Relaxed structures: ScZnRhO4

One point defect at a time was put into ScZnRhO4: Zn-on-Sc antisite; Zn vacancy. The perfect cell has 28 atoms. Its lattice was held, and the atoms relaxed.

ScZnRhO4 (Imma), relaxed in PBEsol:
{"group": "Imma", "cell": {"a": 6.128, "b": 6.129, "c": 8.327}, "sites": [["O", "8h", 0, 0.0261, 0.7466], ["O", "8i", 0.2294, 0.25, 0.9967], ["Rh", "4d", 0.25, 0.25, 0.75], ["Sc", "4a", 0, 0, 0], ["Zn", "4e", 0, 0.25, 0.3845]]}

ScZnRhO4 (Imma), relaxed in r2SCAN+rVV10:
{"group": "Imma", "cell": {"a": 6.118, "b": 6.143, "c": 8.361}, "sites": [["O", "8h", 0, 0.024, 0.7477], ["O", "8i", 0.23, 0.25, 0.9966], ["Rh", "4d", 0.25, 0.25, 0.75], ["Sc", "4a", 0, 0, 0], ["Zn", "4e", 0, 0.25, 0.3831]]}

A neutral Zn-on-Sc antisite in ScZnRhO4 (Imma), 28-atom cell, relaxed in r2SCAN:
{"group": "P2/m", "cell": {"a": 6.156, "b": 6.128, "c": 8.406, "beta": 90.0}, "sites": [["O", "2m", 0.0321, 0, 0.7498], ["O", "2m", 0.4767, 0, 0.7479], ["O", "2n", 0.0278, 0.5, 0.7517], ["O", "2n", 0.4778, 0.5, 0.7517], ["O", "4o", 0.2498, 0.2692, 0.5032], ["O", "4o", 0.2503, 0.2312, 0.9901], ["Rh", "4o", 0.2521, 0.2498, 0.7497], ["Sc", "1d", 0.5, 0, 0], ["Sc", "1f", 0, 0.5, 0.5], ["Sc", "1h", 0.5, 0.5, 0.5], ["Zn", "1a", 0, 0, 0], ["Zn", "2m", 0.2428, 0, 0.379], ["Zn", "2n", 0.2447, 0.5, 0.1099]]}

A neutral Zn-on-Sc antisite in ScZnRhO4 (Imma), 28-atom cell, relaxed in PBEsol:
{"group": "P2/m", "cell": {"a": 6.129, "b": 6.128, "c": 8.327, "beta": 90.0}, "sites": [["O", "2m", 0.0359, 0, 0.7482], ["O", "2m", 0.4756, 0, 0.7458], ["O", "2n", 0.0314, 0.5, 0.7533], ["O", "2n", 0.4772, 0.5, 0.7534], ["O", "4o", 0.2498, 0.2699, 0.5016], ["O", "4o", 0.2505, 0.2306, 0.9903], ["Rh", "4o", 0.2538, 0.2502, 0.7488], ["Sc", "1d", 0.5, 0, 0], ["Sc", "1f", 0, 0.5, 0.5], ["Sc", "1h", 0.5, 0.5, 0.5], ["Zn", "1a", 0, 0, 0], ["Zn", "2m", 0.2413, 0, 0.3797], ["Zn", "2n", 0.2434, 0.5, 0.1082]]}

A neutral Zn-on-Sc antisite in ScZnRhO4 (Imma), 28-atom cell, relaxed in r2SCAN+rVV10:
{"group": "P2/m", "cell": {"a": 6.143, "b": 6.118, "c": 8.361, "beta": 90.0}, "sites": [["O", "2m", 0.0322, 0, 0.7493], ["O", "2m", 0.4765, 0, 0.747], ["O", "2n", 0.0281, 0.5, 0.7525], ["O", "2n", 0.4779, 0.5, 0.7526], ["O", "4o", 0.2498, 0.2693, 0.5024], ["O", "4o", 0.2501, 0.2309, 0.991], ["Rh", "4o", 0.2522, 0.2498, 0.7497], ["Sc", "1d", 0.5, 0, 0], ["Sc", "1f", 0, 0.5, 0.5], ["Sc", "1h", 0.5, 0.5, 0.5], ["Zn", "1a", 0, 0, 0], ["Zn", "2m", 0.2427, 0, 0.3786], ["Zn", "2n", 0.2446, 0.5, 0.1102]]}

A neutral Zn vacancy in ScZnRhO4 (Imma), 28-atom cell, spin-polarized, relaxed in r2SCAN:
27
Lattice="-6.1278 0 0 0 -6.156 0 0 0 8.4063" pbc="T T T"
O -4.718 -4.617 0.018
O -1.41 -4.617 0.018
Zn -3.064 -1.539 0.987
O -3.064 -5.998 2.069
O 0 -5.997 2.118
Rh -4.596 -4.617 2.1
Rh -1.532 -4.617 2.1
O -3.064 -3.236 2.069
O 0 -3.237 2.118
Zn 0 -1.539 3.293
O -4.425 -4.617 4.069
O -1.702 -4.617 4.069
Sc -3.064 -6.11 4.218
Sc -3.064 -3.124 4.218
O -4.476 -1.539 4.285
O -1.651 -1.539 4.285
O -3.064 -2.909 6.327
O 0 -2.801 6.34
Rh -4.618 -1.539 6.316
Rh -1.51 -1.539 6.316
O 0 -0.277 6.34
O -3.064 -0.169 6.327
Zn -3.064 -4.617 7.382
Sc 0 -6.139 8.399
Sc 0 -3.095 8.399
O -4.715 -1.539 8.371
O -1.413 -1.539 8.371

A neutral Zn vacancy in ScZnRhO4 (Imma), 28-atom cell, spin-polarized, relaxed in PBEsol (doubtful):
27
Lattice="-6.1281 0 0 0 -6.1286 0 0 0 8.3266" pbc="T T T"
O -4.721 -4.596 0.013
O -1.407 -4.596 0.013
Zn -3.064 -1.532 0.971
O -3.064 -5.954 2.038
O -3.064 -3.239 2.038
O 0 -5.954 2.107
Rh -4.598 -4.596 2.078
Rh -1.53 -4.596 2.078
O 0 -3.239 2.107
Zn 0 -1.532 3.27
O -4.425 -4.596 4.04
O -1.703 -4.596 4.04
Sc -3.064 -6.082 4.185
Sc -3.064 -3.111 4.185
O -4.474 -1.532 4.238
O -1.654 -1.532 4.238
O -3.064 -2.884 6.284
O 0 -2.793 6.254
Rh -4.618 -1.532 6.262
Rh -1.51 -1.532 6.262
O 0 -0.271 6.254
O -3.064 -0.18 6.284
Zn -3.064 -4.596 7.322
Sc 0 -6.113 8.304
Sc 0 -3.08 8.304
O -4.721 -1.532 8.304
O -1.407 -1.532 8.304

A neutral Zn vacancy in ScZnRhO4 (Imma), 28-atom cell, spin-polarized, relaxed in r2SCAN+rVV10:
27
Lattice="-6.1185 0 0 0 -6.143 0 0 0 8.3609" pbc="T T T"
O -4.71 -4.607 0.015
O -1.409 -4.607 0.015
Zn -3.059 -1.536 0.984
O -3.059 -5.984 2.056
O 0 -5.984 2.111
Rh -4.59 -4.607 2.092
Rh -1.529 -4.607 2.092
O -3.059 -3.231 2.056
O 0 -3.231 2.111
Zn 0 -1.536 3.27
O -4.425 -4.607 4.061
O -1.693 -4.607 4.061
Sc -3.059 -6.097 4.199
Sc -3.059 -3.118 4.199
O -4.468 -1.536 4.253
O -1.651 -1.536 4.253
O -3.059 -2.902 6.301
O 0 -2.803 6.289
Rh -4.611 -1.536 6.281
Rh -1.507 -1.536 6.281
O 0 -0.269 6.289
O -3.059 -0.17 6.301
Zn -3.059 -4.607 7.342
Sc 0 -6.126 8.347
Sc 0 -3.088 8.347
O -4.709 -1.536 8.331
O -1.41 -1.536 8.331
